Relaxed structures: Fe3Ge

A uniaxial stress strained Fe3Ge along [110]. Positive strain is tensile. The atoms and the rest of the lattice relaxed, so that the only stress is the imposed one.

Fe3Ge (Pm-3m), -0.5% uniaxial strain along [110], spin-polarized, relaxed in PBEsol (GPAW):
{"group": "Cmmm", "cell": {"a": 5.061, "b": 5.083, "c": 3.612}, "sites": [["Fe", "2b", 0, 0.5, 0], ["Fe", "4f", 0.25, 0.25, 0.5], ["Ge", "2a", 0, 0, 0]]}

Fe3Ge (Pm-3m), -1% uniaxial strain along [110], spin-polarized, relaxed in PBEsol (GPAW):
{"group": "Cmmm", "cell": {"a": 5.036, "b": 5.08, "c": 3.627}, "sites": [["Fe", "2b", 0, 0.5, 0], ["Fe", "4f", 0.25, 0.25, 0.5], ["Ge", "2a", 0, 0, 0]]}

Fe3Ge (Pm-3m), -1.5% uniaxial strain along [110], spin-polarized, relaxed in PBEsol (GPAW):
{"group": "Cmmm", "cell": {"a": 5.011, "b": 5.077, "c": 3.64}, "sites": [["Fe", "2b", 0, 0.5, 0], ["Fe", "4f", 0.25, 0.25, 0.5], ["Ge", "2a", 0, 0, 0]]}

Fe3Ge (Pm-3m), -1.5% uniaxial strain along [110], other dimensions held, spin-polarized, relaxed in PBEsol (GPAW):
{"group": "Cmmm", "cell": {"a": 5.011, "b": 5.087, "c": 3.597}, "sites": [["Fe", "2b", 0, 0.5, 0], ["Fe", "4f", 0.25, 0.25, 0.5], ["Ge", "2a", 0, 0, 0]]}
